Relaxed structures: AgAsO3

Shear strain was applied to AgAsO3 between [100] and [010]. The strain is the decrease of the right angle between them, in hundredths of a radian. Only the atoms relaxed in the strained cells.

AgAsO3 (C2/c), +1.8% shear strain between [100] and [010], relaxed in PBE:
{"group": "P-1", "cell": {"a": 5.204, "b": 7.9, "c": 8.043, "alpha": 88.05, "beta": 78.21, "gamma": 78.4}, "sites": [["Ag", "2i", 0.2446, 0.2223, 0.7769], ["Ag", "2i", 0.2488, 0.605, 0.3965], ["As", "2i", 0.2449, 0.1296, 0.3021], ["As", "2i", 0.2549, 0.6966, 0.8686], ["O", "2i", 0.0269, 0.8776, 0.802], ["O", "2i", 0.1452, 0.6491, 0.0709], ["O", "2i", 0.1652, 0.281, 0.4552], ["O", "2i", 0.3355, 0.5418, 0.7189], ["O", "2i", 0.3567, 0.9239, 0.3484], ["O", "2i", 0.4735, 0.197, 0.1243]]}

AgAsO3 (C2/c), +3.6% shear strain between [100] and [010], relaxed in PBE:
{"group": "P-1", "cell": {"a": 5.204, "b": 7.828, "c": 8.115, "alpha": 88.05, "beta": 78.11, "gamma": 78.5}, "sites": [["Ag", "2i", 0.2392, 0.2221, 0.7764], ["Ag", "2i", 0.2477, 0.6056, 0.3974], ["As", "2i", 0.2449, 0.1287, 0.3013], ["As", "2i", 0.2547, 0.696, 0.8678], ["O", "2i", 0.0269, 0.8788, 0.8017], ["O", "2i", 0.146, 0.6478, 0.0684], ["O", "2i", 0.1657, 0.2809, 0.4535], ["O", "2i", 0.3357, 0.5404, 0.7188], ["O", "2i", 0.3577, 0.9212, 0.3471], ["O", "2i", 0.4737, 0.1964, 0.1251]]}

AgAsO3 (C2/c), +5.4% shear strain between [100] and [010], relaxed in PBE:
{"group": "P-1", "cell": {"a": 5.204, "b": 7.757, "c": 8.187, "alpha": 88.04, "beta": 78.01, "gamma": 78.6}, "sites": [["Ag", "2i", 0.2339, 0.222, 0.7757], ["Ag", "2i", 0.2467, 0.6059, 0.3985], ["As", "2i", 0.245, 0.1277, 0.3005], ["As", "2i", 0.2544, 0.6955, 0.8672], ["O", "2i", 0.0267, 0.88, 0.8015], ["O", "2i", 0.1468, 0.6466, 0.0661], ["O", "2i", 0.1662, 0.2809, 0.4517], ["O", "2i", 0.3356, 0.5392, 0.7188], ["O", "2i", 0.3586, 0.9186, 0.346], ["O", "2i", 0.4741, 0.1957, 0.1258]]}
